Relaxed structures: Fe2Pt

In Fe2Pt, one Pt atom in 8 was replaced by Ag or Ir. All runs used one cell of 24 atoms, in which the atoms and the lattice relaxed.

Ag substituting for Pt in Fe2Pt (Fd-3m), 1 in 8, spin-polarized, relaxed in r2SCAN (VASP):
{"group": "P-43m", "cell": {"a": 6.795}, "sites": [["Ag", "1a", 0, 0, 0], ["Fe", "4e", 0.3753, 0.3753, 0.3753], ["Fe", "12i", 0.126, 0.126, 0.3772], ["Pt", "3c", 0, 0.5, 0.5], ["Pt", "4e", 0.2475, 0.2475, 0.7525]]}

Ag substituting for Pt in Fe2Pt (Fd-3m), 1 in 8, spin-polarized, relaxed in PBEsol (VASP):
{"group": "P-43m", "cell": {"a": 6.668}, "sites": [["Ag", "1a", 0, 0, 0], ["Fe", "4e", 0.3752, 0.3752, 0.3752], ["Fe", "12i", 0.126, 0.126, 0.3764], ["Pt", "3c", 0, 0.5, 0.5], ["Pt", "4e", 0.2496, 0.2496, 0.7504]]}

Ir substituting for Pt in Fe2Pt (Fd-3m), 1 in 8, spin-polarized, relaxed in r2SCAN (VASP):
{"group": "P-43m", "cell": {"a": 6.772}, "sites": [["Fe", "4e", 0.3752, 0.3752, 0.3752], ["Fe", "12i", 0.1246, 0.1246, 0.3738], ["Ir", "1a", 0, 0, 0], ["Pt", "3c", 0, 0.5, 0.5], ["Pt", "4e", 0.2503, 0.2503, 0.7497]]}

Ir substituting for Pt in Fe2Pt (Fd-3m), 1 in 8, spin-polarized, relaxed in PBEsol (VASP):
{"group": "P-43m", "cell": {"a": 6.646}, "sites": [["Fe", "4e", 0.375, 0.375, 0.375], ["Fe", "12i", 0.1244, 0.1244, 0.3739], ["Ir", "1a", 0, 0, 0], ["Pt", "3c", 0, 0.5, 0.5], ["Pt", "4e", 0.2498, 0.2498, 0.7502]]}
